Crystal record: La2ZrRhAs2O2 (P-4m2)

La2ZrRhAs2O2 was derived from La2ZrIrAs2O2 (P-4m2) by replacing Ir by Rh.

Method
We optimised the atoms and lattice with plane-wave r2SCAN in VASP, keeping the symmetry. We then ran the hybrid HSE06 (VASP) on the result. For comparison we relaxed it with PBEsol (VASP) and the machine-learned potential PET-OMat-S.

Computing times, on virtual CPUs of a shared Intel Xeon server
Method | k-points | One run
r2SCAN (VASP) | 9×9×4 | not given
r2SCAN (GPAW) | 9×9×4 | 27 min on 8 CPUs
PBEsol (VASP) | 9×9×4 | not given
LAK (VASP) | 9×9×4 | not given
mBEEF (VASP) | 9×9×4 | not given
HSE06 (VASP) | 8×8×4 | not given
PET-OMat-S | n/a | under 1 s on 1 CPU
PBEsol+DMFT (w2dynamics) | 8×8×4 | not given
One run is the wall time to compute the 8-atom cell from scratch, at fixed geometry with those k-points, plus any analysis of its bands, orbitals and charges, which differs between methods. HSE06 (VASP) takes its exact exchange from every second k-point along each axis. DMFT's k-points and times are for primitive cells, which can have fewer atoms, and one run covers its bands and all the iterations of its loop.

HSE06 tends to make a metal's bands too wide and its moments too large, so a GGA is often nearer to measurement. The density of states is a broadened average over interpolated bands, and can be 20% or more from the value at the Fermi level itself.

Structure
Tetragonal, P-4m2 (No. 115), with a = 4.101 Å, c = 9.339 Å
O 1c (1/2, 1/2, 1/2), 1d (0, 0, 1/2)
As 2g (1/2, 0, 0.178)
Zr 1a (0, 0, 0)
La 2g (0, 1/2, 0.371)
Rh 1b (1/2, 1/2, 0)

Properties
Property | Method and value
Formation energy (eV/atom) | r2SCAN gives −2.340, PBEsol gives −2.142
Volume per atom (Å³) | r2SCAN gives 19.64, PBEsol gives 18.96, PET-OMat-S gives 19.86
Bulk modulus (GPa) | PET-OMat-S gives 82
Density of states at E_F (states/eV per atom) | r2SCAN gives 0.24, HSE06 gives 0.15, PBEsol gives 0.25

It has no band gap in r2SCAN, and the states at the Fermi level are mainly Rh d. It has none in HSE06 either. Dynamical mean-field theory (PBEsol+DMFT in w2dynamics; U = 4.5 eV and J = 0.67 eV on Rh d; a static U of 2 eV on As p and 8 eV on O p; no 4f states) describes the paramagnet at 600 K. Such results depend on U and J, and some true Mott insulators stay metals. The paramagnet is a Fermi liquid. It has a mass enhancement of 1.1 and no large unscreened d moment.

Stability
At 0 K, PET-OMat-S finds no imaginary vibration in a supercell of 32 atoms.